Relaxed structures: HfMn4Al8

Shear strain was applied to HfMn4Al8 between [110] and [001]. The strain is the decrease of the right angle between them, in hundredths of a radian. Indices refer to the conventional cell of the ordered crystal (I4/mmm). Only the atoms relaxed in the strained cells.

HfMn4Al8 (I4/mmm), +0.75% shear strain between [110] and [001], relaxed in PBE (VASP):
{"group": "C2/m", "cell": {"a": 4.886, "b": 12.258, "c": 6.581, "beta": 111.36}, "sites": [["Al", "8j", 0.1067, 0.3932, 0.2137], ["Al", "8j", 0.1688, 0.1698, 0.3397], ["Hf", "2a", 0, 0, 0], ["Mn", "2c", 0, 0, 0.5], ["Mn", "2d", 0, 0.5, 0.5], ["Mn", "4e", 0.25, 0.25, 0]]}

HfMn4Al8 (I4/mmm), +1.5% shear strain between [110] and [001], relaxed in PBE (VASP):
{"group": "C2/m", "cell": {"a": 4.886, "b": 12.258, "c": 6.564, "beta": 110.99}, "sites": [["Al", "8j", 0.1067, 0.3932, 0.2137], ["Al", "8j", 0.1678, 0.1698, 0.3397], ["Hf", "2a", 0, 0, 0], ["Mn", "2c", 0, 0, 0.5], ["Mn", "2d", 0, 0.5, 0.5], ["Mn", "4e", 0.25, 0.25, 0]]}

HfMn4Al8 (I4/mmm), +2.25% shear strain between [110] and [001], relaxed in PBE (VASP):
{"group": "C2/m", "cell": {"a": 4.886, "b": 12.258, "c": 6.547, "beta": 110.62}, "sites": [["Al", "8j", 0.1066, 0.3932, 0.2137], ["Al", "8j", 0.1668, 0.1699, 0.3397], ["Hf", "2a", 0, 0, 0], ["Mn", "2c", 0, 0, 0.5], ["Mn", "2d", 0, 0.5, 0.5], ["Mn", "4e", 0.25, 0.25, 0]]}
